Relaxed structures: GdTlS2

In GdTlS2, a fraction x of the Tl atoms was replaced by Rb. Every composition used one cell of 12 atoms with 3 of these sites, and the atoms and the lattice relaxed.

Gd3RbTl2S6 (C2/m), spin-polarized, relaxed in r2SCAN:
{"group": "C2/m", "cell": {"a": 7.066, "b": 12.238, "c": 7.907, "beta": 107.33}, "sites": [["Gd", "2d", 0, 0.5, 0.5], ["Gd", "4h", 0, 0.1669, 0.5], ["Rb", "2a", 0, 0, 0], ["S", "4i", 0.2349, 0, 0.6979], ["S", "8j", 0.2315, 0.3322, 0.6979], ["Tl", "4g", 0, 0.3335, 0]]}

Gd3RbTl2S6 (C2/m), spin-polarized, relaxed in HSE06:
{"group": "C2/m", "cell": {"a": 7.083, "b": 12.268, "c": 7.915, "beta": 107.35}, "sites": [["Gd", "2d", 0, 0.5, 0.5], ["Gd", "4h", 0, 0.167, 0.5], ["Rb", "2a", 0, 0, 0], ["S", "4i", 0.2346, 0, 0.6973], ["S", "8j", 0.2314, 0.3323, 0.6973], ["Tl", "4g", 0, 0.3335, 0]]}

Gd3Rb2TlS6 (C2/m), spin-polarized, relaxed in r2SCAN:
{"group": "C2/m", "cell": {"a": 7.093, "b": 12.286, "c": 7.963, "beta": 107.27}, "sites": [["Gd", "2d", 0, 0.5, 0.5], ["Gd", "4h", 0, 0.1663, 0.5], ["Rb", "4g", 0, 0.3332, 0], ["S", "4i", 0.2297, 0, 0.6959], ["S", "8j", 0.2331, 0.3345, 0.6958], ["Tl", "2a", 0, 0, 0]]}

Gd3Rb2TlS6 (C2/m), spin-polarized, relaxed in HSE06:
{"group": "C2/m", "cell": {"a": 7.108, "b": 12.31, "c": 7.967, "beta": 107.3}, "sites": [["Gd", "2d", 0, 0.5, 0.5], ["Gd", "4h", 0, 0.1662, 0.5], ["Rb", "4g", 0, 0.3332, 0], ["S", "4i", 0.2297, 0, 0.6955], ["S", "8j", 0.2329, 0.3344, 0.6954], ["Tl", "2a", 0, 0, 0]]}

GdRbS2 (R-3m), spin-polarized, relaxed in PBEsol:
{"group": "R-3m", "cell": {"a": 4.065, "c": 22.653}, "sites": [["Gd", "3b", 0, 0, 0.5], ["Rb", "3a", 0, 0, 0], ["S", "6c", 0, 0, 0.2315]]}

GdRbS2 (R-3m), spin-polarized, relaxed in r2SCAN:
{"group": "R-3m", "cell": {"a": 4.114, "c": 22.971}, "sites": [["Gd", "3b", 0, 0, 0.5], ["Rb", "3a", 0, 0, 0], ["S", "6c", 0, 0, 0.2313]]}

GdRbS2 (R-3m), spin-polarized, relaxed in HSE06:
{"group": "R-3m", "cell": {"a": 4.119, "c": 22.975}, "sites": [["Gd", "3b", 0, 0, 0.5], ["Rb", "3a", 0, 0, 0], ["S", "6c", 0, 0, 0.2312]]}
